Relaxed structures: MnHgTe2

In MnHgTe2, one Hg atom in 7 was replaced by Al, Ga or In. All runs used one cell of 28 atoms, in which the atoms and the lattice relaxed.

MnHgTe2 (R-3m), spin-polarized, relaxed in r2SCAN:
{"group": "R-3m", "cell": {"a": 4.005, "c": 23.323}, "sites": [["Hg", "3a", 0, 0, 0], ["Mn", "3b", 0, 0, 0.5], ["Te", "6c", 0, 0, 0.2314]]}

Al substituting for Hg in MnHgTe2 (R-3m), 1 in 7, spin-polarized, relaxed in PBEsol:
28
Lattice="-5.736 1.0984 7.9496 1.9129 -5.5212 7.954 3.8235 4.4063 7.9475" pbc="T T T"
Te 0.087 -0.013 5.468
Hg 2.005 1.145 7.946
Hg 0.033 -1.77 8.017
Hg -1.872 1.025 7.983
Te 0.137 -4.485 10.397
Te 1.99 -1.128 10.408
Te -3.718 2.157 10.427
Te 3.907 2.183 10.392
Te -1.859 -1.196 10.477
Te 0.091 2.113 10.463
Mn -1.82 -3.448 11.92
Mn 2.021 -3.326 11.912
Mn 3.895 -0.008 11.885
Mn -1.809 3.228 11.947
Mn 2.002 3.268 11.938
Mn 0.058 -0.095 11.957
Mn -3.747 -0.046 11.955
Te 0.077 -2.304 13.422
Te 3.946 -2.235 13.448
Te -3.711 -2.299 13.453
Te -1.835 1.029 13.489
Te 1.96 1.061 13.452
Te 0.101 4.325 13.47
Al 3.883 -0.027 15.337
Hg -1.889 -1.207 15.914
Hg 0.077 2.128 15.936
Hg 1.605 -1.424 15.977
Te 0.065 -0.088 18.372

Ga substituting for Hg in MnHgTe2 (R-3m), 1 in 7, spin-polarized, relaxed in PBEsol:
{"group": "R-3", "cell": {"a": 10.203, "c": 22.864}, "sites": [["Ga", "3a", 0, 0, 0], ["Hg", "18f", 0.0466, 0.2365, 0.667], ["Mn", "3b", 0, 0, 0.5], ["Mn", "18f", 0.0466, 0.2383, 0.1665], ["Te", "6c", 0, 0, 0.2316], ["Te", "18f", 0.0468, 0.2357, 0.9005], ["Te", "18f", 0.0483, 0.2379, 0.4345]]}

Ga substituting for Hg in MnHgTe2 (R-3m), 1 in 7, spin-polarized, relaxed in r2SCAN (doubtful: it relaxed to a cell whose proportions differ from the given one's by over 8%):
{"group": "R-3", "cell": {"a": 10.834, "c": 21.746}, "sites": [["Ga", "3a", 0, 0, 0], ["Hg", "18f", 0.047, 0.8103, 0.6669], ["Mn", "3b", 0, 0, 0.5], ["Mn", "18f", 0.0458, 0.808, 0.1661], ["Te", "6c", 0, 0, 0.2355], ["Te", "18f", 0.0482, 0.8132, 0.9061], ["Te", "18f", 0.0497, 0.8114, 0.4304]]}

In substituting for Hg in MnHgTe2 (R-3m), 1 in 7, spin-polarized, relaxed in PBEsol:
{"group": "R-3", "cell": {"a": 10.188, "c": 23.227}, "sites": [["Hg", "18f", 0.0446, 0.8093, 0.6667], ["In", "3a", 0, 0, 0], ["Mn", "3b", 0, 0, 0.5], ["Mn", "18f", 0.0487, 0.8105, 0.1666], ["Te", "6c", 0, 0, 0.2312], ["Te", "18f", 0.0469, 0.8095, 0.4352], ["Te", "18f", 0.0484, 0.8099, 0.8987]]}

In substituting for Hg in MnHgTe2 (R-3m), 1 in 7, spin-polarized, relaxed in r2SCAN (doubtful: it relaxed to a cell whose proportions differ from the given one's by over 8%):
{"group": "R-3", "cell": {"a": 10.831, "c": 22.033}, "sites": [["Hg", "18f", 0.0439, 0.2344, 0.6667], ["In", "3a", 0, 0, 0], ["Mn", "3b", 0, 0, 0.5], ["Mn", "18f", 0.0481, 0.2377, 0.1659], ["Te", "6c", 0, 0, 0.2344], ["Te", "18f", 0.0483, 0.2377, 0.4316], ["Te", "18f", 0.05, 0.238, 0.9045]]}
